Relaxed structures: FeCo8

Films of FeCo8 with (100) faces were cut to different thicknesses. Each has the bulk's composition, and bare surfaces. Indices refer to the conventional cell of the ordered crystal (I4/mmm). On the cubic axes of the simpler crystal in which Fe and Co aren't told apart, (100) is of the type {110}. The in-plane lattice was held at the bulk's, and all atoms relaxed.

The (100) surface of FeCo8 (I4/mmm), 3.7 Å film, spin-polarized, relaxed in PBEsol:
9
Lattice="7.3844 0 0 0 3.4737 0 0 0 15.4972" pbc="T T F"
Co 0 0 6.625
Co 2.454 0 6.619
Co 4.93 0 6.619
Co 1.212 1.737 7.749
Fe 3.692 1.737 7.749
Co 6.172 1.737 7.749
Co 0 0 8.872
Co 2.454 0 8.878
Co 4.93 0 8.878

The (100) surface of FeCo8 (I4/mmm), 7.4 Å film, spin-polarized, relaxed in PBEsol:
18
Lattice="7.3844 0 0 0 3.4737 0 0 0 19.1919" pbc="T T F"
Co 0 0 6.633
Co 2.459 0 6.643
Co 4.925 0 6.643
Co 1.216 1.737 7.697
Fe 3.692 1.737 7.735
Co 6.168 1.737 7.697
Co 0 0 8.961
Co 2.448 0 9.003
Co 4.936 0 9.003
Co 1.244 1.737 10.189
Co 3.692 1.737 10.231
Co 6.14 1.737 10.189
Fe 0 0 11.457
Co 2.476 0 11.495
Co 4.909 0 11.495
Co 1.233 1.737 12.549
Co 6.151 1.737 12.549
Co 3.692 1.737 12.559

The (100) surface of FeCo8 (I4/mmm), 11.1 Å film, spin-polarized, relaxed in PBEsol:
27
Lattice="7.3844 0 0 0 3.4737 0 0 0 22.8866" pbc="T T F"
Co 0 0 6.635
Co 2.457 0 6.637
Co 4.927 0 6.637
Co 1.215 1.737 7.703
Fe 3.692 1.737 7.726
Co 6.169 1.737 7.703
Co 0 0 8.965
Co 2.445 0 8.997
Co 4.94 0 8.997
Co 1.245 1.737 10.187
Co 3.692 1.737 10.228
Co 6.139 1.737 10.187
Fe 0 0 11.443
Co 2.479 0 11.443
Co 4.905 0 11.443
Co 1.245 1.737 12.7
Co 3.692 1.737 12.659
Co 6.139 1.737 12.7
Co 0 0 13.922
Co 2.445 0 13.89
Co 4.94 0 13.89
Co 1.215 1.737 15.184
Fe 3.692 1.737 15.161
Co 6.169 1.737 15.184
Co 2.457 0 16.25
Co 4.927 0 16.25
Co 0 0 16.252

The (100) surface of FeCo8 (I4/mmm), 14.8 Å film, spin-polarized, relaxed in PBEsol:
36
Lattice="7.3844 0 0 0 3.4737 0 0 0 26.5813" pbc="T T F"
Co 0 0 6.636
Co 2.457 0 6.638
Co 4.928 0 6.638
Co 1.215 1.737 7.706
Fe 3.692 1.737 7.727
Co 6.169 1.737 7.706
Co 0 0 8.965
Co 2.446 0 8.997
Co 4.939 0 8.997
Co 1.244 1.737 10.188
Co 3.692 1.737 10.228
Co 6.14 1.737 10.188
Fe 0 0 11.448
Co 2.48 0 11.453
Co 4.905 0 11.453
Co 1.249 1.737 12.695
Co 3.692 1.737 12.658
Co 6.135 1.737 12.695
Co 0 0 13.924
Co 2.443 0 13.886
Co 4.941 0 13.886
Co 1.213 1.737 15.129
Fe 3.692 1.737 15.134
Co 6.172 1.737 15.129
Co 0 0 16.354
Co 2.448 0 16.394
Co 4.936 0 16.394
Co 1.247 1.737 17.584
Co 3.692 1.737 17.616
Co 6.138 1.737 17.584
Fe 0 0 18.855
Co 2.477 0 18.876
Co 4.908 0 18.876
Co 1.235 1.737 19.944
Co 3.692 1.737 19.946
Co 6.149 1.737 19.944
